Relaxed structures: LiSn

One point defect at a time was put into LiSn: Sn vacancy (site 1 of 2); Sn vacancy (site 2 of 2). The perfect cell has 24 atoms. Its lattice was held, and the atoms relaxed.

A neutral Sn vacancy (site 1 of 2) in LiSn (I41/amd), 24-atom cell, relaxed in r2SCAN:
{"group": "C222", "cell": {"a": 6.269, "b": 25.72, "c": 6.269}, "sites": [["Li", "2b", 0, 0.5, 0], ["Li", "2d", 0, 0, 0.5], ["Li", "4g", 0, 0.3384, 0], ["Li", "4h", 0, 0.1597, 0.5], ["Li", "4k", 0.25, 0.25, 0.2607], ["Li", "8l", 0.2422, 0.0841, 0.241], ["Sn", "2c", 0, 0.5, 0.5], ["Sn", "4g", 0, 0.1712, 0], ["Sn", "4h", 0, 0.3391, 0.5], ["Sn", "4k", 0.25, 0.25, 0.7438], ["Sn", "8l", 0.2455, 0.0777, 0.7538]]}

A neutral Sn vacancy (site 1 of 2) in LiSn (I41/amd), 24-atom cell, relaxed in PBEsol:
{"group": "C222", "cell": {"a": 6.201, "b": 25.626, "c": 6.201}, "sites": [["Li", "2b", 0, 0.5, 0], ["Li", "2d", 0, 0, 0.5], ["Li", "4g", 0, 0.3378, 0], ["Li", "4h", 0, 0.1603, 0.5], ["Li", "4k", 0.25, 0.25, 0.2585], ["Li", "8l", 0.2461, 0.0831, 0.245], ["Sn", "2c", 0, 0.5, 0.5], ["Sn", "4g", 0, 0.1698, 0], ["Sn", "4h", 0, 0.3393, 0.5], ["Sn", "4k", 0.25, 0.25, 0.7423], ["Sn", "8l", 0.2411, 0.0777, 0.7584]]}

A neutral Sn vacancy (site 2 of 2) in LiSn (I41/amd), 24-atom cell, relaxed in r2SCAN:
23
Lattice="-4.4328 4.4328 0 -4.4328 -4.4328 0 2.2164 2.2164 12.8601" pbc="T T T"
Sn -4.433 0 -0.001
Sn -4.422 -2.235 2.03
Sn -4.444 2.235 2.03
Li -6.637 0.023 2.281
Li -2.229 -0.023 2.281
Li -2.216 2.216 4.201
Li -2.216 -2.216 4.316
Sn -4.433 0 4.44
Sn 0 0 4.439
Li -2.215 0.013 6.413
Li -2.217 4.42 6.413
Sn -4.29 2.216 6.454
Sn -0.143 2.217 6.454
Sn -2.216 -2.216 8.356
Li -4.433 0 8.644
Li 0 0 8.631
Li -2.214 -0.073 10.651
Li -2.219 4.506 10.651
Sn -4.365 2.227 10.788
Sn -0.068 2.206 10.788
Sn -2.216 -2.216 12.751
Li -4.433 0 12.843
Li 0 0 12.831

A neutral Sn vacancy (site 2 of 2) in LiSn (I41/amd), 24-atom cell, relaxed in PBEsol:
23
Lattice="-4.3849 4.3849 0 -4.3849 -4.3849 0 2.1925 2.1925 12.8128" pbc="T T T"
Sn -4.385 0 0.008
Sn -4.371 -2.219 2.052
Sn -4.399 2.219 2.052
Li -6.567 0.016 2.243
Li -2.203 -0.016 2.243
Li -2.192 2.192 4.207
Li -2.192 -2.192 4.312
Sn -4.385 0 4.405
Sn 0 0 4.419
Li -6.575 0.024 6.403
Li -2.195 -0.024 6.403
Sn -4.214 2.187 6.463
Sn -0.171 2.198 6.463
Sn -2.192 -2.192 8.379
Li -4.385 0 8.598
Li 0 0 8.582
Li -2.192 -0.054 10.609
Li -2.193 4.439 10.609
Sn -4.308 2.203 10.702
Sn -0.077 2.182 10.702
Sn -2.192 -2.192 12.697
Li -4.385 0 12.783
Li 0 0 12.768
